Relaxed structures: GaBO3

A uniaxial stress strained GaBO3 along [1-100]. Positive strain is tensile. The atoms and the rest of the lattice relaxed, so that the only stress is the imposed one.

GaBO3 (R-3c), -0.5% uniaxial strain along [1-100], relaxed in PBEsol (VASP):
{"group": "C2/c", "cell": {"a": 7.91, "b": 4.597, "c": 5.418, "beta": 119.18}, "sites": [["B", "4e", 0, 0.2505, 0.75], ["Ga", "4d", 0.25, 0.25, 0.5], ["O", "4e", 0, 0.4487, 0.25], ["O", "8f", 0.1511, 0.0997, 0.7501]]}

GaBO3 (R-3c), -1% uniaxial strain along [1-100], relaxed in PBEsol (VASP):
{"group": "C2/c", "cell": {"a": 7.871, "b": 4.605, "c": 5.422, "beta": 119.08}, "sites": [["B", "4e", 0, 0.2508, 0.75], ["Ga", "4d", 0.25, 0.25, 0.5], ["O", "4e", 0, 0.4489, 0.25], ["O", "8f", 0.1513, 0.0998, 0.7497]]}

GaBO3 (R-3c), -1.5% uniaxial strain along [1-100], relaxed in PBEsol (VASP):
{"group": "C2/c", "cell": {"a": 7.831, "b": 4.612, "c": 5.425, "beta": 119.0}, "sites": [["B", "4e", 0, 0.2511, 0.75], ["Ga", "4d", 0.25, 0.25, 0.5], ["O", "4e", 0, 0.449, 0.25], ["O", "8f", 0.1517, 0.0998, 0.7495]]}

GaBO3 (R-3c), -1.5% uniaxial strain along [1-100], other dimensions held, relaxed in PBEsol (VASP):
{"group": "C2/c", "cell": {"a": 7.831, "b": 4.59, "c": 5.397, "beta": 118.92}, "sites": [["B", "4e", 0, 0.2511, 0.75], ["Ga", "4d", 0.25, 0.25, 0.5], ["O", "4e", 0, 0.448, 0.25], ["O", "8f", 0.1519, 0.0996, 0.7501]]}
